Crystal record: Y2GeSi2 (Immm)

This crystal was built from Y2GaSi2 (Immm) by replacing Ga by Ge.

How was it computed?
Structure relaxed by r2SCAN in a DFT program. Relaxed separately: the hybrid HSE06.

Computing times, on virtual CPUs of a shared AMD EPYC server
Method | k-points | One run
r2SCAN | 10×10×10 | 63 s on 1 CPU
r2SCAN+D3(BJ)-ATM | 10×10×10 | 30 s on 1 CPU
HSE06 | 8×8×8 | 40 s on 4 CPUs
HSE12s | 8×8×8 | 38 s on 4 CPUs
One run is the wall time to compute the 5-atom cell from scratch, at fixed geometry with those k-points, plus any analysis of its bands, orbitals and charges, which differs between methods.

The plasma energy is the unscreened one, from the bands' slopes on the Fermi surface, which was sampled on a fine grid of its own, and not on the k-mesh. It is not the plasmon's energy, which is shifted by transitions between bands. Among metals that have been measured, Drude fits to optical data mostly come within 10% of such values for simple and noble metals. They are up to about 40% lower for transition metals and their compounds, and lower still for strongly correlated ones. The mean over directions is a root mean square. The resistivity is only the part that phonons cause in a perfect, ordered crystal, by the Boltzmann equation with harmonic phonons and no thermal expansion. In tests, half of 74 compounds measured 1.1 to 2 times r2SCAN's value, or 1.2 to 2.1 times PBEsol's, in part from their defects. A quarter measured more, carbides often several times as much, and a few about a third less than was computed. The mean over directions is the inverse of the mean conductivity, and is near a polycrystal's value. HSE06 tends to make a metal's bands too wide and its moments too large, so a GGA is often nearer to measurement.

Where are the atoms?
Orthorhombic, Immm (No. 71), with a = 4.022 Å, b = 6.142 Å, c = 8.398 Å
Si 4g (0, 0.306, 0)
Ge 2b (1/2, 0, 0)
Y 4i (0, 0, 0.275)

What does the calculation predict?
Property | Method and value
Formation energy (eV/atom) | r2SCAN gives −0.751, HSE06 gives −0.771
Volume per atom (Å³) | r2SCAN gives 20.75, HSE06 gives 20.59
Resistivity from phonons at 300 K (mean over directions), in μΩ cm | r2SCAN gives 27.5
Drude plasma energy (mean over directions), in eV | r2SCAN gives 3.81

It has no band gap in r2SCAN, and the states at the Fermi level are mainly Y d and Si p. It has none in HSE06 or HSE12s either.

What is known of its stability?
At 0 K, r2SCAN finds no imaginary vibration in a supercell of 320 atoms, though the machine-learned potential PET-MAD-S 1.6 finds it unstable, with imaginary vibration in a supercell of 40 atoms (down to 63i cm⁻¹).